Relaxed structures: LiTaO3

One point defect at a time was put into LiTaO3: Li vacancy; Ta-on-Li antisite. The perfect cell has 30 atoms. Its lattice was held, and the atoms relaxed.

A neutral Li vacancy in LiTaO3 (Cmcm), 30-atom cell, spin-polarized, relaxed in PBE (VASP):
{"group": "P-1", "cell": {"a": 7.608, "b": 7.608, "c": 8.762, "alpha": 81.36, "beta": 81.36, "gamma": 60.04}, "sites": [["Li", "1b", 0, 0, 0.5], ["Li", "2i", 0.1529, 0.1804, 0.6708], ["Li", "2i", 0.3509, 0.3377, 0.8461], ["O", "2i", 0.0619, 0.0645, 0.8726], ["O", "2i", 0.1, 0.7251, 0.4219], ["O", "2i", 0.1239, 0.0844, 0.297], ["O", "2i", 0.1972, 0.6065, 0.9049], ["O", "2i", 0.2571, 0.2047, 0.0437], ["O", "2i", 0.2813, 0.2568, 0.4651], ["O", "2i", 0.3995, 0.3866, 0.2141], ["O", "2i", 0.4152, 0.0815, 0.7476], ["O", "2i", 0.4456, 0.4287, 0.6259], ["Ta", "2i", 0.0231, 0.1489, 0.086], ["Ta", "2i", 0.3408, 0.4902, 0.4177], ["Ta", "2i", 0.3442, 0.1573, 0.2544]]}

A neutral Ta-on-Li antisite in LiTaO3 (Cmcm), 30-atom cell, spin-polarized, relaxed in PBE (VASP):
{"group": "P-1", "cell": {"a": 7.608, "b": 7.608, "c": 8.762, "alpha": 81.36, "beta": 81.36, "gamma": 60.04}, "sites": [["Li", "1b", 0, 0, 0.5], ["Li", "2i", 0.1679, 0.1662, 0.6592], ["Li", "2i", 0.3618, 0.2995, 0.8328], ["O", "2i", 0.0579, 0.071, 0.8679], ["O", "2i", 0.0923, 0.7401, 0.4294], ["O", "2i", 0.1127, 0.0981, 0.2899], ["O", "2i", 0.2232, 0.2368, 0.0316], ["O", "2i", 0.2393, 0.6005, 0.9116], ["O", "2i", 0.2632, 0.2807, 0.4529], ["O", "2i", 0.3813, 0.4238, 0.2072], ["O", "2i", 0.4327, 0.0548, 0.7446], ["O", "2i", 0.4387, 0.438, 0.6287], ["Ta", "1e", 0.5, 0.5, 0], ["Ta", "2i", 0.0102, 0.1531, 0.0817], ["Ta", "2i", 0.3278, 0.1773, 0.2405], ["Ta", "2i", 0.3278, 0.5028, 0.4272]]}
